Relaxed structures: LaNi2In

In LaNi2In, one In atom in 8 was replaced by Mg, Hg or Pb. All runs used one cell of 32 atoms, in which the atoms and the lattice relaxed.

LaNi2In (Pmma), relaxed in r2SCAN:
{"group": "Pmma", "cell": {"a": 5.269, "b": 4.104, "c": 7.162}, "sites": [["In", "2f", 0.25, 0.5, 0.6657], ["La", "2e", 0.25, 0, 0.2721], ["Ni", "2b", 0, 0.5, 0], ["Ni", "2e", 0.25, 0, 0.8953]]}

LaNi2In (Pmma), relaxed in PBEsol:
{"group": "Pmma", "cell": {"a": 5.2, "b": 4.058, "c": 7.098}, "sites": [["In", "2f", 0.25, 0.5, 0.6603], ["La", "2e", 0.25, 0, 0.2717], ["Ni", "2b", 0, 0.5, 0], ["Ni", "2e", 0.25, 0, 0.8944]]}

LaNi2In (Pmma), relaxed in r2SCAN+rVV10:
{"group": "Pmma", "cell": {"a": 5.237, "b": 4.087, "c": 7.118}, "sites": [["In", "2f", 0.25, 0.5, 0.664], ["La", "2e", 0.25, 0, 0.273], ["Ni", "2b", 0, 0.5, 0], ["Ni", "2e", 0.25, 0, 0.8948]]}

LaNi2In (Pmma), relaxed in HSE06:
{"group": "Pmma", "cell": {"a": 5.309, "b": 4.08, "c": 7.136}, "sites": [["In", "2f", 0.25, 0.5, 0.6534], ["La", "2e", 0.25, 0, 0.2595], ["Ni", "2b", 0, 0.5, 0], ["Ni", "2e", 0.25, 0, 0.8775]]}

LaNi2In (Pmma), relaxed in HISS:
{"group": "Pmma", "cell": {"a": 5.31, "b": 4.087, "c": 7.083}, "sites": [["In", "2f", 0.25, 0.5, 0.6527], ["La", "2e", 0.25, 0, 0.2577], ["Ni", "2b", 0, 0.5, 0], ["Ni", "2e", 0.25, 0, 0.8723]]}

Mg substituting for In in LaNi2In (Pmma), 1 in 8, relaxed in r2SCAN:
{"group": "Fmm2", "cell": {"a": 10.528, "b": 16.401, "c": 14.32}, "sites": [["In", "4a", 0, 0, 0.4181], ["In", "8b", 0.25, 0.25, 0.0828], ["In", "8c", 0, 0.2474, 0.9173], ["In", "8d", 0.2443, 0, 0.0807], ["La", "8c", 0, 0.1241, 0.6124], ["La", "8c", 0, 0.1262, 0.1172], ["La", "16e", 0.2494, 0.125, 0.386], ["Mg", "4a", 0, 0, 0.9152], ["Ni", "8c", 0, 0.1235, 0.7991], ["Ni", "8c", 0, 0.1255, 0.3046], ["Ni", "8d", 0.1241, 0, 0.7499], ["Ni", "8d", 0.126, 0, 0.2511], ["Ni", "16e", 0.1254, 0.2497, 0.2505], ["Ni", "16e", 0.2471, 0.1247, 0.6977]]}

Mg substituting for In in LaNi2In (Pmma), 1 in 8, relaxed in PBEsol:
{"group": "Fmm2", "cell": {"a": 10.395, "b": 16.211, "c": 14.208}, "sites": [["In", "4a", 0, 0, 0.4209], ["In", "8b", 0.25, 0.25, 0.08], ["In", "8c", 0, 0.2478, 0.9199], ["In", "8d", 0.2447, 0, 0.0783], ["La", "8c", 0, 0.1242, 0.6128], ["La", "8c", 0, 0.1261, 0.1171], ["La", "16e", 0.2497, 0.1249, 0.3857], ["Mg", "4a", 0, 0, 0.9183], ["Ni", "8c", 0, 0.1238, 0.7999], ["Ni", "8c", 0, 0.1253, 0.3048], ["Ni", "8d", 0.1241, 0, 0.7497], ["Ni", "8d", 0.1259, 0, 0.251], ["Ni", "16e", 0.1254, 0.2496, 0.2504], ["Ni", "16e", 0.2475, 0.1248, 0.6973]]}

Mg substituting for In in LaNi2In (Pmma), 1 in 8, relaxed in r2SCAN+rVV10:
{"group": "Fmm2", "cell": {"a": 10.465, "b": 16.332, "c": 14.237}, "sites": [["In", "4a", 0, 0, 0.4189], ["In", "8b", 0.25, 0.25, 0.0819], ["In", "8c", 0, 0.2476, 0.9181], ["In", "8d", 0.2445, 0, 0.08], ["La", "8c", 0, 0.1242, 0.612], ["La", "8c", 0, 0.1261, 0.1167], ["La", "16e", 0.2495, 0.125, 0.3864], ["Mg", "4a", 0, 0, 0.9161], ["Ni", "8c", 0, 0.1236, 0.7995], ["Ni", "8c", 0, 0.1254, 0.3048], ["Ni", "8d", 0.1241, 0, 0.7499], ["Ni", "8d", 0.126, 0, 0.2511], ["Ni", "16e", 0.1254, 0.2497, 0.2505], ["Ni", "16e", 0.2472, 0.1248, 0.6974]]}

Mg substituting for In in LaNi2In (Pmma), 1 in 8, relaxed in HSE06:
{"group": "Fmm2", "cell": {"a": 10.601, "b": 16.336, "c": 14.262}, "sites": [["In", "4a", 0, 0, 0.4242], ["In", "8b", 0.25, 0.25, 0.077], ["In", "8c", 0, 0.2478, 0.9227], ["In", "8d", 0.2447, 0, 0.0752], ["La", "8c", 0, 0.1243, 0.6188], ["La", "8c", 0, 0.1256, 0.1226], ["La", "16e", 0.2496, 0.1249, 0.3802], ["Mg", "4a", 0, 0, 0.9201], ["Ni", "8c", 0, 0.1235, 0.8077], ["Ni", "8c", 0, 0.1253, 0.3128], ["Ni", "8d", 0.1244, 0, 0.7504], ["Ni", "8d", 0.1258, 0, 0.2511], ["Ni", "16e", 0.1257, 0.2496, 0.2506], ["Ni", "16e", 0.248, 0.1248, 0.689]]}

Mg substituting for In in LaNi2In (Pmma), 1 in 8, relaxed in HISS:
{"group": "Fmm2", "cell": {"a": 10.609, "b": 16.361, "c": 14.157}, "sites": [["In", "4a", 0, 0, 0.4245], ["In", "8b", 0.25, 0.25, 0.0766], ["In", "8c", 0, 0.2476, 0.923], ["In", "8d", 0.2449, 0, 0.075], ["La", "8c", 0, 0.1242, 0.6198], ["La", "8c", 0, 0.1256, 0.1235], ["La", "16e", 0.2495, 0.1249, 0.3793], ["Mg", "4a", 0, 0, 0.9206], ["Ni", "8c", 0, 0.1233, 0.8104], ["Ni", "8c", 0, 0.1254, 0.3156], ["Ni", "8d", 0.1245, 0, 0.7501], ["Ni", "8d", 0.1257, 0, 0.2511], ["Ni", "16e", 0.1257, 0.2496, 0.2505], ["Ni", "16e", 0.248, 0.1249, 0.6863]]}

Hg substituting for In in LaNi2In (Pmma), 1 in 8, relaxed in r2SCAN:
{"group": "Fmm2", "cell": {"a": 10.499, "b": 16.424, "c": 14.316}, "sites": [["Hg", "4a", 0, 0, 0.9238], ["In", "4a", 0, 0, 0.4172], ["In", "8b", 0.25, 0.25, 0.0826], ["In", "8c", 0, 0.2491, 0.4159], ["In", "8d", 0.2491, 0, 0.584], ["La", "8c", 0, 0.1242, 0.1133], ["La", "8c", 0, 0.1257, 0.6122], ["La", "16e", 0.2472, 0.1237, 0.8867], ["Ni", "8c", 0, 0.1245, 0.302], ["Ni", "8c", 0, 0.1246, 0.7997], ["Ni", "8d", 0.1223, 0, 0.7493], ["Ni", "8d", 0.1255, 0, 0.2504], ["Ni", "16e", 0.1254, 0.2497, 0.25], ["Ni", "16e", 0.2496, 0.1253, 0.6984]]}

Hg substituting for In in LaNi2In (Pmma), 1 in 8, relaxed in PBEsol:
{"group": "Fmm2", "cell": {"a": 10.363, "b": 16.248, "c": 14.185}, "sites": [["Hg", "4a", 0, 0, 0.926], ["In", "4a", 0, 0, 0.4199], ["In", "8b", 0.25, 0.25, 0.0799], ["In", "8c", 0, 0.249, 0.4188], ["In", "8d", 0.2493, 0, 0.5809], ["La", "8c", 0, 0.1243, 0.1132], ["La", "8c", 0, 0.1255, 0.6128], ["La", "16e", 0.2473, 0.1236, 0.8865], ["Ni", "8c", 0, 0.1245, 0.3023], ["Ni", "8c", 0, 0.1246, 0.8008], ["Ni", "8d", 0.123, 0, 0.7494], ["Ni", "8d", 0.1253, 0, 0.2502], ["Ni", "16e", 0.1253, 0.2498, 0.2501], ["Ni", "16e", 0.25, 0.1252, 0.6978]]}

Hg substituting for In in LaNi2In (Pmma), 1 in 8, relaxed in r2SCAN+rVV10:
{"group": "Fmm2", "cell": {"a": 10.435, "b": 16.35, "c": 14.229}, "sites": [["Hg", "4a", 0, 0, 0.9245], ["In", "4a", 0, 0, 0.4182], ["In", "8b", 0.25, 0.25, 0.0817], ["In", "8c", 0, 0.249, 0.4168], ["In", "8d", 0.2491, 0, 0.583], ["La", "8c", 0, 0.1241, 0.1128], ["La", "8c", 0, 0.1257, 0.612], ["La", "16e", 0.2472, 0.1236, 0.887], ["Ni", "8c", 0, 0.1245, 0.3022], ["Ni", "8c", 0, 0.1246, 0.8001], ["Ni", "8d", 0.1225, 0, 0.7493], ["Ni", "8d", 0.1255, 0, 0.2503], ["Ni", "16e", 0.1254, 0.2497, 0.25], ["Ni", "16e", 0.2497, 0.1253, 0.6981]]}

Hg substituting for In in LaNi2In (Pmma), 1 in 8, relaxed in HSE06:
{"group": "Fmm2", "cell": {"a": 10.576, "b": 16.331, "c": 14.271}, "sites": [["Hg", "4a", 0, 0, 0.9301], ["In", "4a", 0, 0, 0.4236], ["In", "8b", 0.25, 0.25, 0.0765], ["In", "8c", 0, 0.2493, 0.4216], ["In", "8d", 0.2495, 0, 0.5776], ["La", "8c", 0, 0.1243, 0.1195], ["La", "8c", 0, 0.1257, 0.6188], ["La", "16e", 0.2475, 0.1236, 0.8808], ["Ni", "8c", 0, 0.1243, 0.8083], ["Ni", "8c", 0, 0.1244, 0.3106], ["Ni", "8d", 0.1232, 0, 0.7489], ["Ni", "8d", 0.1254, 0, 0.2504], ["Ni", "16e", 0.1256, 0.2497, 0.2503], ["Ni", "16e", 0.2499, 0.1253, 0.6894]]}

Hg substituting for In in LaNi2In (Pmma), 1 in 8, relaxed in HISS:
{"group": "Fmm2", "cell": {"a": 10.583, "b": 16.357, "c": 14.164}, "sites": [["Hg", "4a", 0, 0, 0.9308], ["In", "4a", 0, 0, 0.424], ["In", "8b", 0.25, 0.25, 0.0761], ["In", "8c", 0, 0.2495, 0.4218], ["In", "8d", 0.2495, 0, 0.5774], ["La", "8c", 0, 0.1243, 0.1205], ["La", "8c", 0, 0.1257, 0.6197], ["La", "16e", 0.2475, 0.1236, 0.8799], ["Ni", "8c", 0, 0.1242, 0.8109], ["Ni", "8c", 0, 0.1243, 0.3133], ["Ni", "8d", 0.1233, 0, 0.7489], ["Ni", "8d", 0.1253, 0, 0.2504], ["Ni", "16e", 0.1256, 0.2497, 0.2503], ["Ni", "16e", 0.25, 0.1254, 0.6866]]}

Pb substituting for In in LaNi2In (Pmma), 1 in 8, relaxed in r2SCAN:
{"group": "Fmm2", "cell": {"a": 10.565, "b": 16.41, "c": 14.381}, "sites": [["In", "4a", 0, 0, 0.4165], ["In", "8b", 0.25, 0.25, 0.0829], ["In", "8c", 0, 0.2491, 0.4166], ["In", "8d", 0.247, 0, 0.5852], ["La", "8c", 0, 0.1253, 0.6141], ["La", "8c", 0, 0.1257, 0.1146], ["La", "16e", 0.2496, 0.1252, 0.3856], ["Ni", "8c", 0, 0.1246, 0.3021], ["Ni", "8c", 0, 0.126, 0.8017], ["Ni", "8d", 0.1244, 0, 0.2495], ["Ni", "8d", 0.1251, 0, 0.7488], ["Ni", "16e", 0.1248, 0.2498, 0.7498], ["Ni", "16e", 0.2493, 0.1254, 0.1979], ["Pb", "4a", 0, 0, 0.919]]}

Pb substituting for In in LaNi2In (Pmma), 1 in 8, relaxed in PBEsol:
{"group": "Fmm2", "cell": {"a": 10.424, "b": 16.234, "c": 14.252}, "sites": [["In", "4a", 0, 0, 0.4193], ["In", "8b", 0.25, 0.25, 0.0803], ["In", "8c", 0, 0.2494, 0.4194], ["In", "8d", 0.247, 0, 0.5823], ["La", "8c", 0, 0.1254, 0.6141], ["La", "8c", 0, 0.1256, 0.1148], ["La", "16e", 0.2494, 0.1253, 0.3856], ["Ni", "8c", 0, 0.1247, 0.3026], ["Ni", "8c", 0, 0.1259, 0.802], ["Ni", "8d", 0.1246, 0, 0.2497], ["Ni", "8d", 0.1252, 0, 0.7488], ["Ni", "16e", 0.1249, 0.2499, 0.7498], ["Ni", "16e", 0.2496, 0.1253, 0.1974], ["Pb", "4a", 0, 0, 0.9215]]}

Pb substituting for In in LaNi2In (Pmma), 1 in 8, relaxed in r2SCAN+rVV10:
{"group": "Fmm2", "cell": {"a": 10.497, "b": 16.347, "c": 14.288}, "sites": [["In", "4a", 0, 0, 0.4173], ["In", "8b", 0.25, 0.25, 0.0822], ["In", "8c", 0, 0.2492, 0.4175], ["In", "8d", 0.2469, 0, 0.5844], ["La", "8c", 0, 0.1254, 0.6134], ["La", "8c", 0, 0.1256, 0.114], ["La", "16e", 0.2495, 0.1252, 0.3862], ["Ni", "8c", 0, 0.1246, 0.3023], ["Ni", "8c", 0, 0.126, 0.8018], ["Ni", "8d", 0.1244, 0, 0.2495], ["Ni", "8d", 0.1251, 0, 0.7489], ["Ni", "16e", 0.1248, 0.2499, 0.7498], ["Ni", "16e", 0.2494, 0.1254, 0.1977], ["Pb", "4a", 0, 0, 0.9196]]}

Pb substituting for In in LaNi2In (Pmma), 1 in 8, relaxed in HSE06:
{"group": "Fmm2", "cell": {"a": 10.631, "b": 16.391, "c": 14.279}, "sites": [["In", "4a", 0, 0, 0.4227], ["In", "8b", 0.25, 0.25, 0.0767], ["In", "8c", 0, 0.2487, 0.4228], ["In", "8d", 0.2459, 0, 0.5794], ["La", "8c", 0, 0.1255, 0.1204], ["La", "8c", 0, 0.1258, 0.62], ["La", "16e", 0.2493, 0.1253, 0.3795], ["Ni", "8c", 0, 0.1245, 0.3112], ["Ni", "8c", 0, 0.1259, 0.8114], ["Ni", "8d", 0.1245, 0, 0.2495], ["Ni", "8d", 0.125, 0, 0.7486], ["Ni", "16e", 0.1247, 0.2498, 0.7499], ["Ni", "16e", 0.2494, 0.1255, 0.1887], ["Pb", "4a", 0, 0, 0.9248]]}

Pb substituting for In in LaNi2In (Pmma), 1 in 8, relaxed in HISS:
{"group": "Fmm2", "cell": {"a": 10.634, "b": 16.437, "c": 14.155}, "sites": [["In", "4a", 0, 0, 0.4233], ["In", "8b", 0.25, 0.25, 0.0762], ["In", "8c", 0, 0.2484, 0.4233], ["In", "8d", 0.2455, 0, 0.579], ["La", "8c", 0, 0.1254, 0.1212], ["La", "8c", 0, 0.1259, 0.621], ["La", "16e", 0.2494, 0.1253, 0.3785], ["Ni", "8c", 0, 0.1244, 0.3141], ["Ni", "8c", 0, 0.1261, 0.8144], ["Ni", "8d", 0.1244, 0, 0.2493], ["Ni", "8d", 0.1251, 0, 0.7488], ["Ni", "16e", 0.1247, 0.2498, 0.75], ["Ni", "16e", 0.2494, 0.1255, 0.1858], ["Pb", "4a", 0, 0, 0.925]]}
